Crystal record: Sn7Se4Te3 (R3m)

Sn7Se4Te3 was derived from Pb7Se4Te3 (R3m; itself made from PbSe by substitution) by replacing Pb by Sn.

How was it computed?
Structure relaxed by r2SCAN in our DFT code. Relaxed separately: PBEsol (our DFT code) and the machine-learned potential MACE-MPA-0.

Computing times, on virtual CPUs of a shared Intel Xeon server
Method | k-points | One run
r2SCAN (our DFT code) | 8×8×8 | 5.3 min on 4 CPUs
r2SCAN (VASP) | 8×8×8 | not given
PBEsol (our DFT code) | 8×8×8 | 3.3 min on 4 CPUs
HISS (our DFT code) | 4×4×4 | 2 min on 8 CPUs
HSE06 (our DFT code) | 4×4×4 | 1.9 min on 8 CPUs
MACE-MPA-0 | n/a | under 1 s on 1 CPU
One run is the wall time to compute the 14-atom cell from scratch, at fixed geometry with those k-points, plus any analysis of its bands, orbitals and charges, which differs between methods.

Where are the atoms?
The crystal is trigonal (R3m). Its primitive cell in extended XYZ format, in Å:
14
Lattice="2.1832 3.7814 0 -2.1832 3.7814 0 0 -2.5209 24.8604" pbc="T T T"
Se 0 2.521 23.293
Se 0 2.521 12.341
Se 0 0 5.175
Se 0 2.521 1.803
Te 0 5.042 19.719
Te 0 0 15.911
Te 0 5.042 8.76
Sn 0 0 0.125
Sn 0 0 21.629
Sn 0 2.521 17.82
Sn 0 5.042 14.011
Sn 0 0 10.665
Sn 0 2.521 6.849
Sn 0 5.042 3.49

What does the calculation predict?
Property | Method and value
Formation energy (eV/atom) | r2SCAN gives −0.339, PBEsol gives −0.377, MACE-MPA-0 gives −0.377
Volume per atom (Å³) | r2SCAN gives 29.32, PBEsol gives 28.25, MACE-MPA-0 gives 29.69
Bulk modulus (GPa) | MACE-MPA-0 gives 42

It has no band gap in r2SCAN.

What is known of its stability?
At 0 K, MACE-MPA-0 finds no imaginary vibration in a supercell of 56 atoms.